Relaxed structures from a DFT study of Li on Si's site in Si (Fd-3m)

They can include metastable forms and reference structures, such as a clean host or a free molecule. Learned potentials proposed many of the starting structures, and made any amorphous part.

A periodic cell (LiSi127, net moment 1 μB), relaxed in r2SCAN:
128
Lattice="10.8887 -10.8887 0 10.8887 0 10.8887 0 -10.8887 10.8887" pbc="T T T"
Si 7.48 -6.109 2.065
Si 4.774 -3.396 2.064
Si 10.03 -8.699 2.249
Si 2.159 -0.786 2.179
Si 11.562 -12.942 3.436
Si 6.123 -7.481 3.421
Si 3.4 -4.752 3.419
Si 8.801 -10.224 3.464
Si 10.21 -11.567 4.792
Si 7.462 -8.833 4.812
Si 12.938 -8.845 4.787
Si 4.767 -6.11 4.778
Si 10.212 -6.094 4.807
Si 2.044 -3.402 4.795
Si 7.493 -3.393 4.779
Si 4.791 -0.668 4.8
Si 11.57 -15.647 6.145
Si 8.848 -12.931 6.149
Si 14.299 -12.919 6.144
Si 11.572 -10.202 6.146
Si 3.407 -7.478 6.138
Si 8.853 -7.477 6.148
Si 6.133 -4.755 6.144
Si 6.119 -10.209 6.154
Si 10.212 -14.289 7.506
Si 7.492 -11.564 7.504
Si 12.934 -11.562 7.504
Si 4.773 -8.834 7.496
Si 10.214 -8.839 7.505
Si 15.655 -8.84 7.501
Si 2.049 -6.111 7.492
Si 7.495 -6.11 7.509
Si 12.936 -6.116 7.502
Si 4.773 -3.392 7.505
Si 10.214 -3.38 7.507
Si 7.501 -0.667 7.505
Si 11.572 -18.367 8.836
Si 3.419 -10.215 8.833
Si 8.85 -15.655 8.863
Si 14.303 -15.651 8.864
Si 6.13 -12.929 8.861
Si 11.576 -12.927 8.866
Si 17.028 -12.919 8.866
Si 8.853 -10.201 8.866
Si 14.295 -10.201 8.866
Si 6.13 -7.475 8.867
Si 11.573 -7.475 8.866
Si 8.855 -4.742 8.871
Si 2.108 -8.801 10.109
Si 10.222 -17.014 10.216
Si 7.495 -14.286 10.219
Si 12.939 -14.289 10.22
Si 4.775 -11.559 10.214
Si 10.215 -11.563 10.222
Si 15.657 -11.564 10.222
Si 18.375 -8.853 10.208
Si 7.494 -8.836 10.223
Si 12.933 -8.839 10.222
Si 4.78 -6.111 10.232
Si 10.214 -6.11 10.223
Si 15.652 -6.117 10.22
Si 7.508 -3.373 10.237
Si 12.924 -3.388 10.21
Si 10.275 -0.61 10.228
Si 8.832 -18.363 11.563
Si 14.293 -18.381 11.558
Si 6.126 -15.643 11.578
Si 11.573 -15.649 11.581
Si 17.031 -15.633 11.577
Si 3.416 -12.932 11.564
Si 8.854 -12.926 11.585
Si 14.296 -12.926 11.585
Si 19.782 -12.876 11.55
Si 6.135 -10.204 11.582
Si 11.574 -10.201 11.586
Si 17.014 -10.2 11.585
Si 8.855 -7.475 11.585
Si 14.292 -7.477 11.586
Si 11.575 -4.748 11.585
Li 11.609 -20.935 11.759
Si 12.936 -17.017 12.926
Si 10.216 -14.287 12.942
Si 15.656 -14.291 12.94
Si 7.497 -11.561 12.942
Si 12.935 -11.563 12.943
Si 18.378 -11.57 12.93
Si 4.77 -8.84 12.93
Si 10.214 -8.838 12.944
Si 15.653 -8.84 12.943
Si 7.492 -6.112 12.939
Si 12.932 -6.114 12.942
Si 10.207 -3.381 12.928
Si 14.324 -21.082 14.326
Si 17.016 -18.366 14.298
Si 11.59 -18.347 14.333
Si 14.293 -15.656 14.298
Si 8.856 -15.645 14.309
Si 19.741 -15.634 14.297
Si 6.134 -12.916 14.309
Si 11.575 -12.926 14.306
Si 17.017 -12.927 14.299
Si 8.854 -10.199 14.308
Si 14.294 -10.201 14.308
Si 11.573 -7.475 14.308
Si 15.656 -17.01 15.662
Si 12.935 -14.292 15.659
Si 18.377 -14.284 15.664
Si 10.216 -11.561 15.662
Si 15.66 -11.564 15.66
Si 7.487 -8.837 15.66
Si 12.934 -8.838 15.663
Si 10.211 -6.108 15.659
Si 17.032 -21.084 17.043
Si 14.296 -18.366 17.032
Si 19.739 -18.364 17.018
Si 11.579 -15.63 17.047
Si 17.016 -15.647 17.026
Si 8.854 -12.917 17.029
Si 14.297 -12.928 17.018
Si 11.574 -10.2 17.025
Si 18.377 -17.011 18.383
Si 15.655 -14.285 18.383
Si 12.933 -11.573 18.374
Si 10.203 -8.842 18.377
Si 19.76 -21.103 19.756
Si 17.015 -18.368 19.751
Si 14.294 -15.641 19.751
Si 11.562 -12.9 19.758

A periodic cell (LiSi53, net moment 1 μB), relaxed in r2SCAN with forces of up to 0.17 eV/Å left:
54
Lattice="8.1665 -8.1665 0 8.1665 0 8.1665 0 -8.1665 8.1665" pbc="T T T"
Si 7.639 -6.264 1.826
Si 4.811 -3.46 2.05
Si 2.206 -0.881 2.334
Si 6.195 -7.491 3.308
Si 3.411 -4.791 3.401
Si 8.806 -10.289 3.469
Si 4.797 -6.156 4.728
Si 7.5 -3.453 4.727
Si 7.472 -8.848 4.759
Si 10.204 -6.122 4.765
Si 2.05 -3.455 4.792
Si 4.789 -0.707 4.783
Si 6.08 -10.174 6.13
Si 11.566 -10.223 6.126
Si 8.844 -7.495 6.118
Si 6.127 -4.782 6.105
Si 8.841 -12.926 6.152
Si 3.356 -7.415 6.164
Si 7.469 -11.534 7.458
Si 10.206 -8.852 7.475
Si 4.726 -8.807 7.497
Si 7.485 -6.133 7.477
Si 12.893 -6.117 7.464
Si 4.758 -3.425 7.468
Si 10.166 -3.389 7.498
Si 7.348 -0.707 7.516
Si 1.982 -6.044 7.578
Li 1.298 -8.15 8.423
Si 6.18 -12.988 8.787
Si 11.576 -12.908 8.841
Si 8.84 -10.203 8.845
Si 11.561 -7.493 8.845
Si 14.244 -10.253 8.851
Si 3.413 -10.232 8.854
Si 6.124 -7.483 8.857
Si 8.833 -4.777 8.861
Si 10.223 -11.547 10.201
Si 12.916 -8.86 10.204
Si 7.488 -8.845 10.208
Si 4.763 -6.116 10.198
Si 10.201 -6.139 10.207
Si 7.463 -3.424 10.206
Si 8.87 -13.001 11.475
Si 11.619 -15.63 11.62
Si 14.274 -12.934 11.592
Si 6.142 -10.226 11.567
Si 11.545 -10.181 11.595
Si 8.829 -7.478 11.586
Si 12.909 -11.552 12.93
Si 10.187 -8.819 12.966
Si 7.476 -6.12 12.952
Si 14.269 -15.652 14.304
Si 11.537 -12.899 14.295
Si 8.8 -10.189 14.308

A periodic cell (LiSi127, net moment 1 μB), relaxed in r2SCAN:
128
Lattice="10.8887 -10.8887 0 10.8887 0 10.8887 0 -10.8887 10.8887" pbc="T T T"
Si 10.317 -8.953 1.88
Si 7.523 -6.162 2.023
Si 4.792 -3.427 2.045
Si 2.156 -0.81 2.236
Si 8.913 -10.22 3.322
Si 11.553 -12.984 3.443
Si 6.143 -7.505 3.384
Si 3.411 -4.78 3.397
Si 7.529 -8.869 4.713
Si 10.228 -6.168 4.715
Si 10.208 -11.574 4.756
Si 12.936 -8.846 4.755
Si 4.783 -6.14 4.751
Si 2.055 -3.435 4.777
Si 7.502 -3.422 4.755
Si 4.792 -0.694 4.773
Si 11.572 -15.66 6.128
Si 8.844 -12.929 6.123
Si 14.295 -12.934 6.12
Si 6.15 -10.205 6.102
Si 11.578 -10.216 6.114
Si 3.419 -7.491 6.123
Si 8.866 -7.506 6.098
Si 6.131 -4.771 6.119
Si 10.211 -14.289 7.476
Si 7.483 -11.57 7.481
Si 12.934 -11.574 7.481
Si 4.782 -8.855 7.477
Si 10.218 -8.859 7.476
Si 15.649 -8.847 7.478
Si 2.055 -6.116 7.468
Si 7.502 -6.139 7.462
Si 12.93 -6.122 7.484
Si 4.767 -3.406 7.477
Si 10.211 -3.416 7.481
Si 7.475 -0.694 7.469
Si 11.592 -18.342 8.837
Si 14.3 -15.655 8.844
Si 8.842 -15.638 8.843
Si 11.572 -12.934 8.845
Si 17.012 -12.937 8.846
Si 8.851 -10.213 8.843
Si 14.293 -10.211 8.843
Si 6.14 -7.49 8.838
Si 11.573 -7.493 8.842
Si 8.852 -4.779 8.842
Si 6.11 -12.913 8.854
Si 3.377 -10.144 8.887
Si 10.214 -16.997 10.186
Si 7.483 -14.278 10.202
Si 12.938 -14.293 10.2
Si 10.214 -11.571 10.203
Si 15.648 -11.577 10.202
Si 4.749 -11.539 10.212
Si 7.495 -8.851 10.204
Si 12.931 -8.854 10.204
Si 18.357 -8.845 10.193
Si 2.072 -8.697 10.232
Si 4.797 -6.108 10.195
Si 10.214 -6.136 10.204
Si 15.641 -6.122 10.205
Si 7.461 -3.441 10.195
Si 12.911 -3.39 10.217
Si 10.01 -0.762 10.198
Li 1.074 -10.643 11.162
Si 8.898 -18.419 11.526
Si 14.341 -18.325 11.566
Si 6.151 -15.677 11.556
Si 11.578 -15.652 11.564
Si 17.015 -15.661 11.573
Si 19.67 -12.997 11.589
Si 3.415 -12.936 11.57
Si 8.854 -12.931 11.569
Si 14.293 -12.936 11.572
Si 6.133 -10.205 11.575
Si 11.572 -10.213 11.573
Si 17.011 -10.217 11.563
Si 8.85 -7.49 11.573
Si 14.291 -7.494 11.57
Si 11.567 -4.773 11.574
Si 12.951 -17.001 12.924
Si 10.221 -14.291 12.924
Si 15.656 -14.295 12.93
Si 7.499 -11.567 12.927
Si 12.935 -11.574 12.93
Si 18.359 -11.582 12.932
Si 10.212 -8.851 12.93
Si 15.651 -8.861 12.924
Si 4.777 -8.835 12.924
Si 7.488 -6.13 12.931
Si 12.929 -6.137 12.928
Si 10.199 -3.425 12.932
Si 11.59 -18.438 14.207
Si 14.336 -21.083 14.321
Si 17.018 -18.373 14.303
Si 8.865 -15.67 14.273
Si 19.732 -15.667 14.305
Si 14.292 -15.643 14.303
Si 6.145 -12.938 14.288
Si 11.574 -12.931 14.299
Si 17.003 -12.933 14.305
Si 8.853 -10.208 14.3
Si 14.291 -10.213 14.3
Si 11.571 -7.493 14.3
Si 15.653 -17.008 15.655
Si 12.935 -14.282 15.666
Si 18.371 -14.295 15.654
Si 10.216 -11.569 15.657
Si 15.646 -11.572 15.666
Si 12.934 -8.852 15.66
Si 7.493 -8.846 15.658
Si 10.209 -6.135 15.661
Si 17.018 -21.097 17.015
Si 14.289 -18.371 17.013
Si 19.739 -18.38 17.032
Si 11.57 -15.674 16.992
Si 17.01 -15.65 17.023
Si 8.854 -12.94 17.011
Si 14.276 -12.912 17.049
Si 11.567 -10.205 17.03
Si 18.373 -17.01 18.379
Si 15.646 -14.285 18.383
Si 12.919 -11.54 18.419
Si 10.218 -8.845 18.397
Si 19.701 -21.1 19.72
Si 17 -18.368 19.732
Si 14.277 -15.64 19.744
Si 11.534 -12.904 19.77

A periodic cell (LiSi53, net moment 1 μB), relaxed in r2SCAN:
54
Lattice="8.1665 -8.1665 0 8.1665 0 8.1665 0 -8.1665 8.1665" pbc="T T T"
Si 4.767 -3.398 2.065
Si 2.194 -0.831 2.2
Si 7.253 -5.895 2.298
Si 8.828 -10.237 3.41
Si 6.07 -7.51 3.434
Si 3.391 -4.772 3.404
Si 7.491 -8.842 4.762
Si 4.725 -6.125 4.801
Si 10.213 -6.122 4.76
Si 2.033 -3.423 4.784
Si 7.487 -3.359 4.798
Si 4.788 -0.667 4.782
Si 8.873 -12.971 6.132
Si 6.123 -10.21 6.113
Si 11.586 -10.22 6.114
Si 3.358 -7.47 6.14
Si 8.851 -7.481 6.119
Si 6.112 -4.747 6.122
Si 7.515 -11.565 7.453
Si 4.767 -8.827 7.458
Si 10.221 -8.85 7.463
Si 1.944 -6.23 7.513
Si 7.483 -6.114 7.467
Si 12.937 -6.139 7.457
Si 4.762 -3.4 7.51
Si 10.203 -3.4 7.461
Si 7.569 -0.598 7.494
Si 11.518 -12.978 8.756
Si 6.128 -12.919 8.792
Si 3.413 -10.207 8.8
Si 8.854 -10.203 8.833
Si 14.337 -10.162 8.766
Si 6.125 -7.478 8.834
Si 11.573 -7.483 8.833
Si 8.848 -4.759 8.833
Li 8.764 -15.577 9.143
Si 10.232 -11.576 10.158
Si 12.945 -8.857 10.162
Si 7.495 -8.836 10.186
Si 4.75 -6.101 10.158
Si 10.207 -6.124 10.188
Si 7.475 -3.384 10.163
Si 14.294 -12.926 11.53
Si 11.576 -10.206 11.536
Si 11.605 -15.626 11.569
Si 8.881 -12.874 11.59
Si 6.141 -10.185 11.567
Si 8.85 -7.481 11.561
Si 12.939 -11.567 12.895
Si 10.224 -8.845 12.904
Si 7.487 -6.107 12.906
Si 14.336 -15.656 14.288
Si 11.582 -12.921 14.277
Si 8.855 -10.16 14.3

A periodic cell (LiSi53, net moment 1 μB), relaxed in HSE06:
54
Lattice="8.1665 -8.1665 0 8.1665 0 8.1665 0 -8.1665 8.1665" pbc="T T T"
Si 4.768 -3.398 2.067
Si 7.344 -5.98 2.194
Si 2.288 -0.929 2.317
Si 8.813 -10.268 3.442
Si 6.093 -7.503 3.411
Si 3.398 -4.78 3.405
Si 7.488 -8.837 4.763
Si 4.747 -6.138 4.778
Si 10.207 -6.119 4.761
Si 2.052 -3.446 4.803
Si 7.502 -3.38 4.779
Si 4.81 -0.686 4.798
Si 8.857 -12.977 6.145
Si 6.122 -10.212 6.113
Si 11.584 -10.218 6.129
Si 3.36 -7.451 6.131
Si 8.851 -7.481 6.125
Si 6.111 -4.747 6.108
Si 4.77 -8.812 7.446
Si 7.507 -11.563 7.458
Si 10.217 -8.848 7.47
Si 1.933 -6.23 7.516
Si 7.479 -6.108 7.46
Si 12.93 -6.129 7.462
Si 4.768 -3.407 7.504
Si 10.188 -3.4 7.452
Si 7.564 -0.593 7.491
Si 11.519 -12.98 8.752
Si 6.123 -12.916 8.801
Si 3.414 -10.205 8.782
Si 8.855 -10.207 8.838
Si 14.333 -10.161 8.764
Si 6.132 -7.479 8.833
Si 11.574 -7.484 8.837
Si 8.849 -4.763 8.834
Li 8.925 -15.745 9.147
Si 10.235 -11.583 10.155
Si 12.95 -8.856 10.161
Si 7.498 -8.836 10.186
Si 4.759 -6.098 10.151
Si 10.208 -6.126 10.189
Si 7.472 -3.39 10.155
Si 14.292 -12.923 11.538
Si 11.573 -10.204 11.529
Si 11.631 -15.611 11.597
Si 8.877 -12.891 11.571
Si 6.151 -10.193 11.568
Si 8.854 -7.485 11.563
Si 12.931 -11.56 12.892
Si 10.23 -8.845 12.906
Si 7.489 -6.109 12.9
Si 14.337 -15.637 14.3
Si 11.579 -12.918 14.276
Si 8.843 -10.16 14.288

A periodic cell (LiSi53, charge -1, net moment 2 μB), relaxed in HSE06:
54
Lattice="8.1665 -8.1665 0 8.1665 0 8.1665 0 -8.1665 8.1665" pbc="T T T"
Si 4.761 -3.4 2.032
Si 7.333 -5.976 2.173
Si 2.176 -0.818 2.156
Si 8.841 -10.243 3.409
Si 6.088 -7.494 3.413
Si 3.398 -4.768 3.405
Si 7.491 -8.845 4.739
Si 10.208 -6.127 4.738
Si 4.735 -6.141 4.779
Si 2.026 -3.43 4.779
Si 7.5 -3.374 4.779
Si 4.79 -0.666 4.776
Si 8.883 -12.981 6.147
Si 6.127 -10.209 6.106
Si 11.581 -10.22 6.111
Si 3.355 -7.451 6.146
Si 8.848 -7.485 6.113
Si 6.114 -4.755 6.111
Si 7.506 -11.576 7.448
Si 4.759 -8.83 7.446
Si 12.937 -6.135 7.449
Si 10.216 -8.851 7.462
Si 1.943 -6.229 7.543
Si 7.483 -6.118 7.464
Si 4.764 -3.405 7.494
Si 10.198 -3.397 7.45
Si 7.575 -0.59 7.534
Si 11.53 -12.972 8.753
Si 6.105 -12.906 8.808
Si 3.423 -10.223 8.808
Si 8.847 -10.21 8.833
Si 14.327 -10.172 8.759
Si 6.123 -7.488 8.833
Si 11.574 -7.483 8.833
Si 8.851 -4.76 8.835
Li 8.836 -15.638 9.165
Si 10.227 -11.586 10.157
Si 12.95 -8.859 10.161
Si 7.491 -8.843 10.192
Si 4.748 -6.108 10.158
Si 10.208 -6.127 10.193
Si 7.473 -3.383 10.161
Si 14.297 -12.933 11.533
Si 11.568 -10.205 11.533
Si 11.604 -15.643 11.569
Si 8.86 -12.894 11.573
Si 6.13 -10.202 11.567
Si 8.849 -7.485 11.571
Si 12.935 -11.567 12.889
Si 10.222 -8.85 12.918
Si 7.483 -6.114 12.919
Si 14.338 -15.675 14.308
Si 11.573 -12.926 14.268
Si 8.827 -10.159 14.31

A periodic cell (LiSi53, charge -2, net moment 1 μB), relaxed in HSE06:
54
Lattice="8.1665 -8.1665 0 8.1665 0 8.1665 0 -8.1665 8.1665" pbc="T T T"
Si 7.538 -6.15 2.019
Si 4.78 -3.415 2.029
Si 2.242 -0.868 2.248
Si 8.833 -10.246 3.439
Si 6.131 -7.421 3.383
Si 3.396 -4.758 3.415
Si 7.471 -8.821 4.735
Si 10.196 -6.099 4.74
Si 4.747 -6.142 4.77
Si 2.015 -3.436 4.805
Si 7.503 -3.383 4.764
Si 4.794 -0.651 4.8
Si 6.127 -10.201 6.115
Si 11.577 -10.215 6.128
Si 8.849 -7.479 6.115
Si 3.354 -7.423 6.141
Si 6.102 -4.739 6.114
Si 8.877 -12.983 6.172
Si 4.749 -8.817 7.445
Si 10.191 -3.38 7.445
Si 7.486 -11.584 7.47
Si 10.213 -8.84 7.479
Si 7.477 -6.109 7.463
Si 12.958 -6.116 7.47
Si 4.757 -3.399 7.519
Si 7.601 -0.573 7.529
Si 1.914 -6.251 7.565
Si 14.337 -10.148 8.746
Si 11.507 -12.971 8.751
Si 3.428 -10.222 8.817
Si 8.849 -10.216 8.843
Si 6.117 -7.479 8.839
Si 11.588 -7.477 8.844
Si 8.847 -4.747 8.837
Si 6.162 -12.957 8.874
Li 8.974 -15.831 9.077
Si 10.215 -11.598 10.183
Si 7.488 -8.84 10.196
Si 12.981 -8.838 10.178
Si 4.736 -6.096 10.161
Si 10.208 -6.117 10.194
Si 7.469 -3.364 10.162
Si 14.295 -12.924 11.538
Si 11.569 -10.188 11.523
Si 11.616 -15.626 11.604
Si 8.803 -12.92 11.556
Si 6.12 -10.195 11.578
Si 8.85 -7.481 11.576
Si 12.928 -11.552 12.891
Si 10.221 -8.849 12.929
Si 7.48 -6.109 12.928
Si 14.341 -15.676 14.324
Si 11.579 -12.921 14.281
Si 8.796 -10.167 14.293

A periodic cell (LiSi53, charge -3), relaxed in HSE06:
54
Lattice="8.1665 -8.1665 0 8.1665 0 8.1665 0 -8.1665 8.1665" pbc="T T T"
Si 7.464 -6.076 2.015
Si 4.764 -3.405 2.027
Si 2.088 -0.714 2.018
Si 8.915 -10.207 3.389
Si 6.134 -7.414 3.386
Si 3.402 -4.763 3.428
Si 7.499 -8.835 4.699
Si 10.206 -6.127 4.707
Si 4.739 -6.162 4.787
Si 2.005 -3.427 4.792
Si 7.516 -3.383 4.786
Si 4.781 -0.648 4.784
Si 6.138 -10.192 6.096
Si 11.584 -10.226 6.127
Si 8.848 -7.481 6.103
Si 6.105 -4.751 6.124
Si 8.892 -12.983 6.168
Si 3.348 -7.437 6.168
Si 7.482 -11.587 7.455
Si 4.741 -8.85 7.455
Si 10.212 -8.846 7.471
Si 7.483 -6.119 7.473
Si 12.957 -6.115 7.456
Si 4.759 -3.41 7.531
Si 10.217 -3.378 7.456
Si 7.608 -0.561 7.537
Si 1.892 -6.27 7.582
Si 11.504 -12.993 8.759
Si 8.844 -10.221 8.838
Si 14.347 -10.15 8.751
Si 6.108 -7.49 8.838
Si 11.589 -7.479 8.836
Si 8.854 -4.745 8.838
Si 6.115 -12.914 8.872
Si 3.42 -10.221 8.872
Li 8.816 -15.69 9.088
Si 10.209 -11.607 10.182
Si 7.484 -8.848 10.201
Si 12.985 -8.836 10.179
Si 4.722 -6.124 10.181
Si 10.213 -6.122 10.199
Si 7.492 -3.351 10.177
Si 14.301 -12.931 11.521
Si 11.571 -10.195 11.521
Si 11.572 -15.708 11.557
Si 8.792 -12.923 11.561
Si 6.122 -10.209 11.591
Si 8.848 -7.484 11.581
Si 12.937 -11.562 12.886
Si 10.225 -8.855 12.933
Si 7.475 -6.109 12.933
Si 14.333 -15.694 14.318
Si 11.567 -12.933 14.263
Si 8.807 -10.166 14.318

A periodic cell (LiSi53, charge -1), relaxed in HSE06:
54
Lattice="8.1665 -8.1665 0 8.1665 0 8.1665 0 -8.1665 8.1665" pbc="T T T"
Si 4.763 -3.396 2.044
Si 7.442 -6.069 2.136
Si 2.221 -0.844 2.294
Si 8.825 -10.262 3.444
Si 6.108 -7.486 3.403
Si 3.398 -4.772 3.401
Si 7.484 -8.84 4.76
Si 4.75 -6.14 4.771
Si 10.213 -6.114 4.763
Si 2.034 -3.444 4.798
Si 7.504 -3.384 4.769
Si 4.806 -0.67 4.796
Si 6.119 -10.206 6.123
Si 11.581 -10.218 6.122
Si 8.851 -7.482 6.122
Si 3.36 -7.433 6.133
Si 6.113 -4.748 6.111
Si 8.88 -12.975 6.152
Si 7.504 -11.572 7.459
Si 4.756 -8.809 7.452
Si 10.217 -8.846 7.473
Si 1.949 -6.212 7.544
Si 7.482 -6.112 7.466
Si 12.944 -6.133 7.46
Si 4.762 -3.403 7.508
Si 10.18 -3.384 7.454
Si 7.561 -0.59 7.523
Si 14.329 -10.167 8.749
Si 6.158 -12.953 8.817
Si 11.529 -12.966 8.754
Si 3.38 -10.174 8.799
Si 8.854 -10.21 8.84
Si 6.127 -7.478 8.84
Si 11.581 -7.482 8.84
Si 8.846 -4.755 8.839
Li 8.953 -15.793 9.003
Si 10.232 -11.585 10.168
Si 12.96 -8.859 10.165
Si 7.496 -8.838 10.192
Si 4.751 -6.098 10.162
Si 10.207 -6.125 10.19
Si 7.469 -3.377 10.161
Si 14.297 -12.924 11.543
Si 11.572 -10.197 11.538
Si 11.636 -15.621 11.612
Si 8.862 -12.907 11.57
Si 6.138 -10.197 11.566
Si 8.849 -7.48 11.571
Si 12.933 -11.56 12.901
Si 10.217 -8.846 12.924
Si 7.484 -6.113 12.925
Si 14.334 -15.678 14.306
Si 11.578 -12.914 14.29
Si 8.806 -10.164 14.291

A periodic cell (LiSi53, charge +1), relaxed in HSE06:
54
Lattice="8.1665 -8.1665 0 8.1665 0 8.1665 0 -8.1665 8.1665" pbc="T T T"
Si 4.766 -3.398 2.091
Si 7.184 -5.936 2.284
Si 2.238 -0.978 2.285
Si 3.384 -4.782 3.403
Si 8.786 -10.284 3.452
Si 6.044 -7.546 3.457
Si 7.48 -8.853 4.787
Si 4.737 -6.103 4.799
Si 10.188 -6.144 4.755
Si 2.063 -3.43 4.8
Si 7.481 -3.344 4.818
Si 4.821 -0.683 4.818
Si 8.829 -12.959 6.101
Si 6.102 -10.234 6.114
Si 11.59 -10.21 6.134
Si 3.378 -7.503 6.097
Si 8.841 -7.492 6.134
Si 6.122 -4.743 6.134
Si 1.951 -6.224 7.392
Si 7.502 -11.568 7.458
Si 10.214 -8.853 7.473
Si 4.768 -8.833 7.456
Si 7.48 -6.118 7.473
Si 12.909 -6.14 7.453
Si 4.809 -3.356 7.508
Si 10.19 -3.422 7.453
Si 7.704 -0.455 7.591
Si 11.522 -12.979 8.719
Si 6.089 -12.912 8.783
Si 3.421 -10.241 8.781
Si 8.845 -10.212 8.832
Si 14.396 -10.101 8.775
Si 6.123 -7.488 8.832
Si 11.566 -7.49 8.84
Si 8.842 -4.766 8.84
Li 9.319 -15.164 9.531
Si 10.219 -11.603 10.133
Si 4.733 -6.115 10.134
Si 12.933 -8.871 10.159
Si 7.494 -8.84 10.181
Si 10.202 -6.13 10.187
Si 7.461 -3.398 10.158
Si 14.265 -12.935 11.515
Si 11.564 -10.237 11.515
Si 11.604 -15.638 11.574
Si 8.86 -12.898 11.572
Si 6.149 -10.182 11.573
Si 8.846 -7.487 11.554
Si 12.92 -11.58 12.884
Si 10.227 -8.862 12.873
Si 7.471 -6.108 12.873
Si 14.378 -15.62 14.332
Si 11.564 -12.934 14.259
Si 8.88 -10.117 14.335

A periodic cell (LiSi53, net moment 1 μB), relaxed in HSE06:
54
Lattice="8.1665 -8.1665 0 8.1665 0 8.1665 0 -8.1665 8.1665" pbc="T T T"
Si 7.462 -6.095 2.071
Si 4.771 -3.405 2.052
Si 2.085 -0.719 2.084
Si 8.858 -10.205 3.411
Si 6.138 -7.478 3.408
Si 3.405 -4.769 3.418
Si 7.496 -8.843 4.762
Si 4.772 -6.129 4.771
Si 10.212 -6.126 4.763
Si 2.047 -3.401 4.773
Si 7.493 -3.408 4.768
Si 4.769 -0.68 4.769
Si 8.837 -12.924 6.126
Si 6.134 -10.205 6.126
Si 11.579 -10.21 6.141
Si 3.417 -7.5 6.128
Si 8.855 -7.487 6.131
Si 6.129 -4.764 6.141
Si 2.166 -6.005 7.384
Si 7.379 -0.79 7.389
Si 7.487 -11.563 7.491
Si 4.775 -8.852 7.493
Si 10.215 -8.845 7.49
Si 7.495 -6.126 7.489
Si 12.933 -6.12 7.492
Si 4.771 -3.403 7.501
Si 10.218 -3.404 7.491
Li 8.867 -15.662 8.731
Si 6.131 -12.93 8.854
Si 11.59 -12.919 8.868
Si 3.411 -10.211 8.856
Si 8.857 -10.211 8.855
Si 14.286 -10.219 8.866
Si 6.132 -7.485 8.855
Si 11.577 -7.487 8.856
Si 8.852 -4.762 8.855
Si 10.211 -11.571 10.216
Si 7.493 -8.849 10.207
Si 12.941 -8.839 10.215
Si 4.77 -6.132 10.216
Si 10.216 -6.123 10.208
Si 7.498 -3.4 10.213
Si 11.571 -15.658 11.577
Si 8.849 -12.937 11.573
Si 14.298 -12.929 11.574
Si 6.135 -10.205 11.581
Si 11.578 -10.208 11.574
Si 8.854 -7.487 11.569
Si 12.937 -11.569 12.933
Si 10.214 -8.846 12.926
Si 7.494 -6.128 12.924
Si 14.289 -15.639 14.291
Si 11.573 -12.931 14.295
Si 8.864 -10.214 14.291

A periodic cell (LiSi53, net moment 1 μB), relaxed in DD-RSH-CAM:
54
Lattice="8.1665 -8.1665 0 8.1665 0 8.1665 0 -8.1665 8.1665" pbc="T T T"
Si 4.768 -3.398 2.067
Si 7.334 -5.973 2.199
Si 2.285 -0.924 2.311
Si 8.814 -10.268 3.437
Si 6.092 -7.507 3.411
Si 3.395 -4.779 3.405
Si 7.491 -8.839 4.763
Si 4.746 -6.136 4.781
Si 10.209 -6.121 4.76
Si 2.045 -3.445 4.803
Si 7.5 -3.378 4.781
Si 4.808 -0.68 4.798
Si 8.865 -12.982 6.146
Si 6.121 -10.211 6.113
Si 11.586 -10.22 6.124
Si 3.358 -7.45 6.134
Si 8.852 -7.482 6.125
Si 6.112 -4.747 6.112
Si 4.769 -8.812 7.446
Si 7.512 -11.563 7.454
Si 10.219 -8.85 7.467
Si 1.927 -6.238 7.527
Si 7.48 -6.11 7.461
Si 12.93 -6.133 7.457
Si 4.766 -3.405 7.507
Si 10.187 -3.399 7.452
Si 7.57 -0.585 7.503
Si 11.518 -12.983 8.746
Si 6.125 -12.917 8.792
Si 3.414 -10.206 8.78
Si 8.856 -10.207 8.837
Si 14.336 -10.161 8.759
Si 6.131 -7.479 8.834
Si 11.574 -7.485 8.836
Si 8.849 -4.763 8.835
Li 8.924 -15.745 9.157
Si 10.238 -11.583 10.152
Si 12.951 -8.86 10.158
Si 7.499 -8.836 10.186
Si 4.757 -6.097 10.15
Si 10.208 -6.127 10.188
Si 7.47 -3.388 10.154
Si 14.293 -12.924 11.536
Si 11.573 -10.204 11.53
Si 11.633 -15.613 11.594
Si 8.881 -12.892 11.569
Si 6.149 -10.191 11.568
Si 8.853 -7.483 11.565
Si 12.932 -11.561 12.892
Si 10.229 -8.844 12.907
Si 7.488 -6.108 12.903
Si 14.341 -15.645 14.301
Si 11.579 -12.917 14.276
Si 8.842 -10.156 14.291

A periodic cell (LiSi53, charge -1, net moment 2 μB), relaxed in DD-RSH-CAM:
54
Lattice="8.1665 -8.1665 0 8.1665 0 8.1665 0 -8.1665 8.1665" pbc="T T T"
Si 4.761 -3.4 2.032
Si 7.334 -5.977 2.172
Si 2.174 -0.816 2.154
Si 8.842 -10.243 3.409
Si 6.088 -7.494 3.413
Si 3.398 -4.768 3.406
Si 7.491 -8.844 4.738
Si 10.208 -6.127 4.737
Si 4.734 -6.143 4.78
Si 2.025 -3.432 4.781
Si 7.501 -3.373 4.78
Si 4.791 -0.665 4.777
Si 8.883 -12.983 6.149
Si 6.127 -10.209 6.106
Si 11.581 -10.22 6.111
Si 3.353 -7.451 6.148
Si 8.848 -7.485 6.113
Si 6.113 -4.755 6.111
Si 7.506 -11.576 7.447
Si 4.759 -8.83 7.446
Si 12.936 -6.135 7.449
Si 10.216 -8.851 7.462
Si 1.936 -6.237 7.546
Si 7.482 -6.117 7.463
Si 4.764 -3.405 7.496
Si 10.199 -3.397 7.45
Si 7.581 -0.585 7.534
Si 11.526 -12.976 8.75
Si 6.105 -12.907 8.808
Si 3.422 -10.222 8.808
Si 8.848 -10.21 8.833
Si 14.33 -10.169 8.757
Si 6.123 -7.488 8.833
Si 11.574 -7.484 8.833
Si 8.85 -4.76 8.835
Li 8.833 -15.639 9.173
Si 10.228 -11.588 10.155
Si 12.952 -8.859 10.16
Si 7.491 -8.843 10.192
Si 4.747 -6.107 10.156
Si 10.208 -6.127 10.193
Si 7.473 -3.381 10.16
Si 14.296 -12.933 11.532
Si 11.569 -10.205 11.532
Si 11.604 -15.644 11.569
Si 8.86 -12.893 11.573
Si 6.13 -10.202 11.568
Si 8.849 -7.485 11.571
Si 12.935 -11.567 12.888
Si 10.223 -8.85 12.917
Si 7.483 -6.113 12.918
Si 14.34 -15.674 14.309
Si 11.573 -12.927 14.267
Si 8.829 -10.158 14.311
